Relaxed structures: ScAgCuAl

In ScAgCuAl, every Al atom was replaced by Si or Zn. Each began in the structure of ScAgCuAl, and the atoms and the lattice relaxed within its symmetry.

ScAgCuAl (F-43m), relaxed in rMS-RPBEl (VASP):
{"group": "F-43m", "cell": {"a": 6.409}, "sites": [["Ag", "4d", 0.25, 0.25, 0.75], ["Al", "4b", 0, 0, 0.5], ["Cu", "4c", 0.25, 0.25, 0.25], ["Sc", "4a", 0, 0, 0]]}

ScAgCuAl (F-43m), relaxed in LAK (VASP):
{"group": "F-43m", "cell": {"a": 6.475}, "sites": [["Ag", "4d", 0.25, 0.25, 0.75], ["Al", "4b", 0, 0, 0.5], ["Cu", "4c", 0.25, 0.25, 0.25], ["Sc", "4a", 0, 0, 0]]}

ScAgCuAl (F-43m), relaxed in HSEsol (our DFT code):
{"group": "F-43m", "cell": {"a": 6.348}, "sites": [["Ag", "4d", 0.25, 0.25, 0.75], ["Al", "4b", 0, 0, 0.5], ["Cu", "4c", 0.25, 0.25, 0.25], ["Sc", "4a", 0, 0, 0]]}

ScAgCuSi (F-43m), unstable to distortion according to a learned potential, relaxed in PBEsol (our DFT code):
{"group": "F-43m", "cell": {"a": 6.248}, "sites": [["Ag", "4d", 0.25, 0.25, 0.75], ["Cu", "4c", 0.25, 0.25, 0.25], ["Sc", "4a", 0, 0, 0], ["Si", "4b", 0, 0, 0.5]]}

ScAgCuSi (F-43m), unstable to distortion according to a learned potential, relaxed in LDA (VASP):
{"group": "F-43m", "cell": {"a": 6.191}, "sites": [["Ag", "4d", 0.25, 0.25, 0.75], ["Cu", "4c", 0.25, 0.25, 0.25], ["Sc", "4a", 0, 0, 0], ["Si", "4b", 0, 0, 0.5]]}

ScAgCuSi (F-43m), unstable to distortion according to a learned potential, relaxed in rMS-RPBEl (VASP):
{"group": "F-43m", "cell": {"a": 6.315}, "sites": [["Ag", "4d", 0.25, 0.25, 0.75], ["Cu", "4c", 0.25, 0.25, 0.25], ["Sc", "4a", 0, 0, 0], ["Si", "4b", 0, 0, 0.5]]}

ScAgCuSi (F-43m), unstable to distortion according to a learned potential, relaxed in LAK (VASP):
{"group": "F-43m", "cell": {"a": 6.381}, "sites": [["Ag", "4d", 0.25, 0.25, 0.75], ["Cu", "4c", 0.25, 0.25, 0.25], ["Sc", "4a", 0, 0, 0], ["Si", "4b", 0, 0, 0.5]]}

ScAgCuSi (F-43m), unstable to distortion according to a learned potential, relaxed in HSEsol (our DFT code):
{"group": "F-43m", "cell": {"a": 6.251}, "sites": [["Ag", "4d", 0.25, 0.25, 0.75], ["Cu", "4c", 0.25, 0.25, 0.25], ["Sc", "4a", 0, 0, 0], ["Si", "4b", 0, 0, 0.5]]}

ScAgCuSi (F-43m), unstable to distortion according to a learned potential, relaxed in HSE06 (our DFT code):
{"group": "F-43m", "cell": {"a": 6.316}, "sites": [["Ag", "4d", 0.25, 0.25, 0.75], ["Cu", "4c", 0.25, 0.25, 0.25], ["Sc", "4a", 0, 0, 0], ["Si", "4b", 0, 0, 0.5]]}

ScAgCuZn (F-43m), unstable to distortion according to a learned potential, relaxed in PBEsol (our DFT code):
{"group": "F-43m", "cell": {"a": 6.299}, "sites": [["Ag", "4d", 0.25, 0.25, 0.75], ["Cu", "4c", 0.25, 0.25, 0.25], ["Sc", "4a", 0, 0, 0], ["Zn", "4b", 0, 0, 0.5]]}

ScAgCuZn (F-43m), unstable to distortion according to a learned potential, relaxed in LDA (VASP):
{"group": "F-43m", "cell": {"a": 6.226}, "sites": [["Ag", "4d", 0.25, 0.25, 0.75], ["Cu", "4c", 0.25, 0.25, 0.25], ["Sc", "4a", 0, 0, 0], ["Zn", "4b", 0, 0, 0.5]]}

ScAgCuZn (F-43m), unstable to distortion according to a learned potential, relaxed in rMS-RPBEl (VASP):
{"group": "F-43m", "cell": {"a": 6.383}, "sites": [["Ag", "4d", 0.25, 0.25, 0.75], ["Cu", "4c", 0.25, 0.25, 0.25], ["Sc", "4a", 0, 0, 0], ["Zn", "4b", 0, 0, 0.5]]}

ScAgCuZn (F-43m), unstable to distortion according to a learned potential, relaxed in LAK (VASP):
{"group": "F-43m", "cell": {"a": 6.482}, "sites": [["Ag", "4d", 0.25, 0.25, 0.75], ["Cu", "4c", 0.25, 0.25, 0.25], ["Sc", "4a", 0, 0, 0], ["Zn", "4b", 0, 0, 0.5]]}

ScAgCuZn (F-43m), unstable to distortion according to a learned potential, relaxed in HSEsol (our DFT code):
{"group": "F-43m", "cell": {"a": 6.329}, "sites": [["Ag", "4d", 0.25, 0.25, 0.75], ["Cu", "4c", 0.25, 0.25, 0.25], ["Sc", "4a", 0, 0, 0], ["Zn", "4b", 0, 0, 0.5]]}

ScAgCuZn (F-43m), unstable to distortion according to a learned potential, relaxed in HSE06 (our DFT code):
{"group": "F-43m", "cell": {"a": 6.412}, "sites": [["Ag", "4d", 0.25, 0.25, 0.75], ["Cu", "4c", 0.25, 0.25, 0.25], ["Sc", "4a", 0, 0, 0], ["Zn", "4b", 0, 0, 0.5]]}

ScAgCuSi (F-43m), held on the lattice of ScAgCuAl, relaxed in r2SCAN (our DFT code):
{"group": "F-43m", "cell": {"a": 6.375}, "sites": [["Ag", "4d", 0.25, 0.25, 0.75], ["Cu", "4c", 0.25, 0.25, 0.25], ["Sc", "4a", 0, 0, 0], ["Si", "4b", 0, 0, 0.5]]}

ScAgCuSi (F-43m), held on the lattice of ScAgCuAl, relaxed in PBEsol (our DFT code):
{"group": "F-43m", "cell": {"a": 6.335}, "sites": [["Ag", "4d", 0.25, 0.25, 0.75], ["Cu", "4c", 0.25, 0.25, 0.25], ["Sc", "4a", 0, 0, 0], ["Si", "4b", 0, 0, 0.5]]}

ScAgCuSi (F-43m), held on the lattice of ScAgCuAl, relaxed in LDA (VASP):
{"group": "F-43m", "cell": {"a": 6.271}, "sites": [["Ag", "4d", 0.25, 0.25, 0.75], ["Cu", "4c", 0.25, 0.25, 0.25], ["Sc", "4a", 0, 0, 0], ["Si", "4b", 0, 0, 0.5]]}

ScAgCuSi (F-43m), held on the lattice of ScAgCuAl, relaxed in rMS-RPBEl (VASP):
{"group": "F-43m", "cell": {"a": 6.409}, "sites": [["Ag", "4d", 0.25, 0.25, 0.75], ["Cu", "4c", 0.25, 0.25, 0.25], ["Sc", "4a", 0, 0, 0], ["Si", "4b", 0, 0, 0.5]]}

ScAgCuSi (F-43m), held on the lattice of ScAgCuAl, relaxed in LAK (VASP):
{"group": "F-43m", "cell": {"a": 6.476}, "sites": [["Ag", "4d", 0.25, 0.25, 0.75], ["Cu", "4c", 0.25, 0.25, 0.25], ["Sc", "4a", 0, 0, 0], ["Si", "4b", 0, 0, 0.5]]}

ScAgCuSi (F-43m), held on the lattice of ScAgCuAl, relaxed in HSEsol (our DFT code):
{"group": "F-43m", "cell": {"a": 6.348}, "sites": [["Ag", "4d", 0.25, 0.25, 0.75], ["Cu", "4c", 0.25, 0.25, 0.25], ["Sc", "4a", 0, 0, 0], ["Si", "4b", 0, 0, 0.5]]}

ScAgCuSi (F-43m), held on the lattice of ScAgCuAl, relaxed in HSE06 (our DFT code):
{"group": "F-43m", "cell": {"a": 6.413}, "sites": [["Ag", "4d", 0.25, 0.25, 0.75], ["Cu", "4c", 0.25, 0.25, 0.25], ["Sc", "4a", 0, 0, 0], ["Si", "4b", 0, 0, 0.5]]}
